Relaxed structures: Ba5Nb4O15

In Ba5Nb4O15, one Nb atom in 4 (3-fold site) was replaced by Li, Al or Co. All runs used one cell of 24 atoms, in which the atoms and the lattice relaxed.

Al substituting for Nb (3-fold site) in Ba5Nb4O15 (P-3m1), 1 in 4, spin-polarized, relaxed in r2SCAN:
24
Lattice="5.7311 0 0 -2.8655 4.9632 0 0 0 11.8739" pbc="T T T"
Ba 0 0 0.003
O 2.866 0.002 0.047
O 1.434 2.481 0.047
O 4.297 2.481 0.047
Nb 2.866 1.654 1.293
O 1.422 0.821 2.31
O 4.309 0.821 2.31
O 2.866 3.321 2.31
Ba 0 3.309 2.527
Al 0 0 3.444
O 0 1.496 4.559
O -1.57 4.215 4.559
O 1.57 4.215 4.559
Ba 2.866 1.654 5.03
Ba 0 3.309 6.745
O 1.421 0.82 7.294
O 4.311 0.82 7.294
O 2.866 3.323 7.294
Nb 0 0 8.118
Ba 2.866 1.654 9.41
O 0 1.675 9.628
O -1.415 4.126 9.628
O 1.415 4.126 9.628
Nb 0 3.309 10.654

Al substituting for Nb (3-fold site) in Ba5Nb4O15 (P-3m1), 1 in 4, spin-polarized, relaxed in PBEsol:
24
Lattice="5.6941 0 0 -2.8471 4.9313 0 0 0 11.761" pbc="T T T"
Ba 0 0 0.004
O 2.847 0.002 0.044
O 1.425 2.465 0.044
O 4.269 2.465 0.044
Nb 2.847 1.644 1.287
O 1.41 0.814 2.303
O 4.284 0.814 2.303
O 2.847 3.303 2.303
Ba 0 3.288 2.498
Al 0 0 3.449
O 0 1.519 4.529
O -1.532 4.172 4.529
O 1.532 4.172 4.529
Ba 2.847 1.644 5.001
Ba 0 3.288 6.657
O 1.423 0.822 7.207
O 4.271 0.822 7.207
O 2.847 3.288 7.207
Nb 0 0 8.032
Ba 2.847 1.644 9.305
O 0 1.653 9.527
O -1.416 4.105 9.527
O 1.416 4.105 9.527
Nb 0 3.288 10.548

Al substituting for Nb (3-fold site) in Ba5Nb4O15 (P-3m1), 1 in 4, spin-polarized, relaxed in r2SCAN+rVV10:
24
Lattice="5.7131 0 0 -2.8565 4.9477 0 0 0 11.8047" pbc="T T T"
Ba 0 0 0.002
O 2.857 0.001 0.046
O 1.43 2.473 0.046
O 4.284 2.473 0.046
Nb 2.857 1.649 1.29
O 1.415 0.817 2.303
O 4.298 0.817 2.303
O 2.857 3.314 2.303
Ba 0 3.298 2.522
Al 0 0 3.435
O 0 1.496 4.545
O -1.561 4.2 4.545
O 1.561 4.2 4.545
Ba 2.857 1.649 5.003
Ba 0 3.298 6.714
O 1.422 0.821 7.239
O 4.291 0.821 7.239
O 2.857 3.306 7.239
Nb 0 0 8.059
Ba 2.857 1.649 9.352
O 0 1.666 9.562
O -1.414 4.115 9.562
O 1.414 4.115 9.562
Nb 0 3.298 10.588

Al substituting for Nb (3-fold site) in Ba5Nb4O15 (P-3m1), 1 in 4, spin-polarized, relaxed in HSE06:
24
Lattice="5.712 0 0 -2.856 4.9468 0 0 0 11.8981" pbc="T T T"
Ba 0 0 0.001
O 2.856 0.001 0.045
O 1.429 2.473 0.045
O 4.283 2.473 0.045
Nb 2.856 1.649 1.283
O 1.423 0.821 2.294
O 4.289 0.821 2.294
O 2.856 3.304 2.294
Ba 0 3.298 2.517
Al 0 0 3.424
O 0 1.481 4.561
O -1.573 4.206 4.561
O 1.573 4.206 4.561
Ba 2.856 1.649 5.046
Ba 0 3.298 6.761
O 1.41 0.814 7.332
O 4.302 0.814 7.332
O 2.856 3.319 7.332
Nb 0 0 8.154
Ba 2.856 1.649 9.433
O 0 1.674 9.663
O -1.407 4.11 9.663
O 1.407 4.11 9.663
Nb 0 3.298 10.68

Co substituting for Nb (3-fold site) in Ba5Nb4O15 (P-3m1), 1 in 4, spin-polarized, relaxed in r2SCAN:
24
Lattice="5.7704 0 0 -2.8852 4.9973 0 0 0 11.7335" pbc="T T T"
Ba 0 0 0.047
O -1.436 2.503 0.003
O 1.436 2.503 0.003
O 0 4.989 0.003
Nb 2.885 1.666 1.302
O 1.467 0.847 2.287
O 4.303 0.847 2.287
O 2.885 3.303 2.287
Ba 0 3.332 2.434
Co 0 0 3.759
O 0 1.566 4.511
O -1.529 4.214 4.511
O 1.529 4.214 4.511
Ba 2.885 1.666 4.953
Ba 0 3.332 6.802
O 1.422 0.821 7.153
O 4.349 0.821 7.153
O 2.885 3.356 7.153
Nb 0 0 7.997
Ba 2.885 1.666 9.301
O 0 1.695 9.453
O -1.418 4.15 9.453
O 1.417 4.15 9.453
Nb 0 3.332 10.521

Co substituting for Nb (3-fold site) in Ba5Nb4O15 (P-3m1), 1 in 4, spin-polarized, relaxed in PBEsol (doubtful):
24
Lattice="5.6974 0 0 -2.8487 4.9341 0 0 0 11.6213" pbc="T T T"
O 2.849 0.003 0.04
O 1.427 2.466 0.04
O 4.271 2.466 0.04
Ba 0 0 0.053
Nb 2.849 1.645 1.295
O 1.422 0.821 2.309
O 4.275 0.821 2.309
O 2.849 3.292 2.309
Ba 0 3.289 2.457
Co 0 0 3.603
O 0 1.514 4.459
O -1.538 4.177 4.459
O 1.538 4.177 4.459
Ba 2.849 1.645 4.872
Ba 0 3.289 6.595
O 1.423 0.822 7.08
O 4.274 0.822 7.08
O 2.849 3.291 7.08
Nb 0 0 7.909
Ba 2.849 1.645 9.191
O 0 1.657 9.386
O -1.414 4.106 9.386
O 1.414 4.106 9.386
Nb 0 3.289 10.418

Co substituting for Nb (3-fold site) in Ba5Nb4O15 (P-3m1), 1 in 4, spin-polarized, relaxed in r2SCAN+rVV10:
24
Lattice="5.7463 0 0 -2.8731 4.9764 0 0 0 11.6677" pbc="T T T"
Ba 0 0 0.047
O -1.431 2.491 0.006
O 1.431 2.491 0.006
O 0 4.97 0.006
Nb 2.873 1.659 1.299
O 1.455 0.84 2.285
O 4.292 0.84 2.285
O 2.873 3.297 2.285
Ba 0 3.318 2.429
Co 0 0 3.739
O 0 1.565 4.496
O -1.518 4.194 4.496
O 1.518 4.194 4.496
Ba 2.873 1.659 4.921
Ba 0 3.318 6.749
O 1.422 0.821 7.101
O 4.324 0.821 7.101
O 2.873 3.334 7.101
Nb 0 0 7.942
Ba 2.873 1.659 9.242
O 0 1.683 9.396
O -1.416 4.135 9.396
O 1.416 4.135 9.396
Nb 0 3.318 10.459
